Relaxed structures: La2RuPt3P4

In La2RuPt3P4, one La atom in 8 was replaced by Sc or Ce. All runs used one cell of 40 atoms, in which the atoms and the lattice relaxed.

La2RuPt3P4 (P-4m2), relaxed in r2SCAN+SOC:
{"group": "P-4m2", "cell": {"a": 4.248, "c": 9.743}, "sites": [["La", "2g", 0, 0.5, 0.7459], ["P", "1c", 0.5, 0.5, 0.5], ["P", "1d", 0, 0, 0.5], ["P", "2g", 0, 0.5, 0.1336], ["Pt", "1b", 0.5, 0.5, 0], ["Pt", "2g", 0, 0.5, 0.385], ["Ru", "1a", 0, 0, 0]]}

La2RuPt3P4 (P-4m2), relaxed in HSE06:
{"group": "P-4m2", "cell": {"a": 4.211, "c": 9.759}, "sites": [["La", "2g", 0, 0.5, 0.7461], ["P", "1c", 0.5, 0.5, 0.5], ["P", "1d", 0, 0, 0.5], ["P", "2g", 0, 0.5, 0.1345], ["Pt", "1b", 0.5, 0.5, 0], ["Pt", "2g", 0, 0.5, 0.3848], ["Ru", "1a", 0, 0, 0]]}

Sc substituting for La in La2RuPt3P4 (P-4m2), 1 in 8, relaxed in r2SCAN:
40
Lattice="0 -8.4694 0 -8.4571 0 0 -4.2286 4.2347 -9.7326" pbc="T T T"
Pt -10.592 -2.117 -9.731
Pt -6.322 -2.117 -9.731
Ru -8.457 0.018 -9.722
Ru -4.229 0.061 -9.68
Pt -10.608 2.117 -9.679
Pt -6.307 2.117 -9.679
Ru -8.457 4.217 -9.722
Ru -4.229 4.173 -9.68
P -10.604 -4.26 -8.417
P -6.31 -4.26 -8.417
P -10.604 0.025 -8.417
P -6.31 0.025 -8.417
Sc -4.229 2.117 -7.396
La -8.457 -2.117 -7.268
La -4.229 -2.117 -7.253
La -8.457 2.117 -7.249
Pt -10.609 -4.268 -6.013
Pt -6.305 -4.268 -6.013
Pt -10.609 0.033 -6.013
Pt -6.305 0.033 -6.013
P -4.229 -4.257 -4.864
P -8.457 -4.244 -4.898
P -10.583 -2.117 -4.897
P -6.331 -2.117 -4.897
P -8.457 0.01 -4.898
P -4.229 0.022 -4.864
P -6.317 2.117 -4.873
P -2.14 2.117 -4.873
Pt -8.457 -2.117 -3.778
Pt -8.457 -6.352 -3.739
Pt -4.229 -6.352 -3.707
Pt -4.229 -2.117 -3.728
La -6.346 -4.232 -2.472
La -2.111 -4.232 -2.472
La -6.346 -0.002 -2.472
La -2.111 -0.002 -2.472
P -8.457 -6.352 -1.295
P -4.229 -6.352 -1.269
P -8.457 -2.117 -1.323
P -4.229 -2.117 -1.284

Sc substituting for La in La2RuPt3P4 (P-4m2), 1 in 8, relaxed in PBEsol:
40
Lattice="0 -8.3793 0 -8.371 0 0 -4.1855 4.1897 -9.6851" pbc="T T T"
Pt -10.481 -2.095 -9.678
Pt -6.261 -2.095 -9.678
Ru -8.371 0.012 -9.672
Ru -8.371 4.178 -9.672
Ru -4.186 0.045 -9.647
Pt -10.497 2.095 -9.642
Pt -6.245 2.095 -9.642
Ru -4.186 4.145 -9.647
P -10.491 -4.21 -8.378
P -6.251 -4.21 -8.378
P -10.491 0.021 -8.378
P -6.251 0.021 -8.378
Sc -4.186 2.095 -7.339
La -8.371 -2.095 -7.225
La -4.186 -2.095 -7.216
La -8.371 2.095 -7.215
Pt -10.501 -4.223 -5.999
Pt -6.241 -4.223 -5.999
Pt -10.501 0.033 -5.999
Pt -6.241 0.033 -5.999
P -8.371 -4.2 -4.875
P -10.476 -2.095 -4.873
P -6.267 -2.095 -4.873
P -8.371 0.01 -4.875
P -4.186 -4.209 -4.837
P -4.186 0.019 -4.837
P -6.257 2.095 -4.844
P -2.114 2.095 -4.844
Pt -8.371 -6.284 -3.703
Pt -4.186 -6.284 -3.671
Pt -8.371 -2.095 -3.744
Pt -4.186 -2.095 -3.693
La -6.282 -4.187 -2.461
La -2.089 -4.187 -2.461
La -6.282 -0.003 -2.461
La -2.089 -0.003 -2.461
P -8.371 -6.284 -1.288
P -4.186 -6.284 -1.266
P -8.371 -2.095 -1.321
P -4.186 -2.095 -1.277

Sc substituting for La in La2RuPt3P4 (P-4m2), 1 in 8, relaxed in r2SCAN+SOC:
40
Lattice="0 -8.4591 0 -8.4504 0 0 -4.2252 4.2295 -9.7289" pbc="T T T"
Pt -10.585 -2.115 -9.727
Pt -6.316 -2.115 -9.727
Ru -8.45 0.018 -9.718
Ru -4.225 0.064 -9.676
Pt -10.6 2.115 -9.675
Pt -6.301 2.115 -9.675
Ru -8.45 4.211 -9.718
Ru -4.225 4.165 -9.676
P -10.596 -4.255 -8.411
P -6.305 -4.255 -8.411
P -10.596 0.026 -8.411
P -6.305 0.026 -8.411
Sc -4.225 2.115 -7.401
La -8.45 -2.115 -7.268
La -4.225 -2.115 -7.253
La -8.45 2.115 -7.249
Pt -10.6 -4.263 -6.009
Pt -6.3 -4.263 -6.009
Pt -10.6 0.033 -6.009
Pt -6.3 0.033 -6.009
P -4.225 -4.252 -4.864
P -8.45 -4.24 -4.896
P -10.575 -2.115 -4.894
P -6.326 -2.115 -4.894
P -8.45 0.01 -4.896
P -4.225 0.023 -4.864
P -6.312 2.115 -4.87
P -2.138 2.115 -4.87
Pt -8.45 -2.115 -3.779
Pt -8.45 -6.344 -3.739
Pt -4.225 -6.344 -3.706
Pt -4.225 -2.115 -3.729
La -6.34 -4.227 -2.468
La -2.11 -4.227 -2.468
La -6.34 -0.002 -2.468
La -2.11 -0.002 -2.468
P -8.45 -6.344 -1.295
P -4.225 -6.344 -1.269
P -8.45 -2.115 -1.325
P -4.225 -2.115 -1.285

Sc substituting for La in La2RuPt3P4 (P-4m2), 1 in 8, relaxed in HSE06:
40
Lattice="0 -8.373 0 -8.3704 0 0 -4.1852 4.1865 -9.7707" pbc="T T T"
Pt -10.483 -2.093 -9.761
Pt -6.258 -2.093 -9.761
Ru -8.37 0.01 -9.757
Ru -8.37 4.176 -9.757
Ru -4.185 0.05 -9.724
Pt -10.491 2.093 -9.729
Pt -6.25 2.093 -9.729
Ru -4.185 4.137 -9.724
P -10.498 -4.214 -8.436
P -6.243 -4.214 -8.436
P -10.498 0.027 -8.436
P -6.243 0.027 -8.436
Sc -4.185 2.093 -7.474
La -8.37 -2.093 -7.294
La -4.185 -2.093 -7.282
La -8.37 2.093 -7.284
Pt -10.503 -4.224 -6.04
Pt -6.238 -4.224 -6.04
Pt -10.503 0.038 -6.04
Pt -6.238 0.038 -6.04
P -6.252 -6.28 -4.879
P -2.119 -6.28 -4.879
P -8.37 -4.198 -4.92
P -4.185 -4.212 -4.878
P -6.265 -2.093 -4.916
P -2.105 -2.093 -4.916
P -8.37 0.012 -4.92
P -4.185 0.026 -4.878
Pt -8.37 -6.28 -3.751
Pt -8.37 -2.093 -3.792
Pt -4.185 -6.28 -3.703
Pt -4.185 -2.093 -3.744
La -6.28 -4.183 -2.476
La -2.09 -4.183 -2.476
La -6.28 -0.003 -2.476
La -2.09 -0.003 -2.476
P -8.37 -6.28 -1.313
P -4.185 -6.28 -1.282
P -8.37 -2.093 -1.341
P -4.185 -2.093 -1.302
